Crystal record: Ba5SrSSe3Te2 (Cm)

Ba5SrSSe3Te2 was modelled from Ba6SSe3Te2 (C2/m) by replacing 16.7% of the Ba by Sr in an ordered pattern.

How was it computed?
We optimised the atoms and lattice with plane-wave r2SCAN in our DFT code, keeping the symmetry. We then ran G0W0@HSE06 (VASP) on the result. For comparison we relaxed it with PBEsol (our DFT code).

Computing times, on virtual CPUs of a shared AMD EPYC server
Method | k-points | One run
r2SCAN (our DFT code) | 6×3×6 | 2.8 min on 2 CPUs
PBEsol (our DFT code) | 6×3×6 | 3.1 min on 1 CPU
HSE06 (our DFT code) | 3×2×3 | 97 s on 2 CPUs
G0W0@HSE06 (VASP) | 2×1×2 | not given
evGW0@r2SCAN (VASP) | 3×1×3 | not given
One run is the wall time to compute the 12-atom cell from scratch, at fixed geometry with those k-points, plus any analysis of its bands, orbitals and charges, which differs between methods.

The G0W0@HSE06 gap is rough, as its basis and k-mesh aren't fully converged. Spin-orbit coupling is left out of the properties listed below, though the crystal holds Te. The formation energy's elemental references include the S8 molecule.

What does the calculation predict?
Method | Band gap (eV) | Formation energy (eV/atom) | Volume per atom (Å³) | Mean static permittivity
r2SCAN | 2.09 | −2.275 | 37.47 | 12.8
G0W0@HSE06 | 2.94 | n/a | n/a | n/a
PBEsol | 1.54 | −1.966 | 35.77 | 14.2

In r2SCAN the gap is indirect; the valence edge is mainly Te p and Se p; the conduction edge is mainly Ba d. The self-consistent evGW0@r2SCAN in the program VASP gives a band gap of 3.02 eV.

What is known of its stability?
At 0 K, r2SCAN finds no imaginary vibration at the zone centre. Its r2SCAN energy of mixing from Ba6SSe3Te2 and Sr6SSe3Te2 in the C2/m structure is +3 meV/atom.

Where are the atoms?
The crystal is monoclinic (Cm). Its primitive cell in extended XYZ format, in Å:
12
Lattice="0 4.7271 0 -2.1789 0 9.2244 10.3108 -2.3636 -0.001" pbc="T T T"
S -1.082 0 4.614
Se 0.069 0 0.025
Se 5.411 0 6.13
Se 2.722 2.364 3.01
Te 6.444 0 1.527
Te 1.61 2.364 7.765
Sr 3.135 0 0.849
Ba 5 2.364 8.381
Ba 2.123 0 5.269
Ba 5.986 2.364 3.939
Ba 8.65 0 6.845
Ba -0.5 2.364 2.375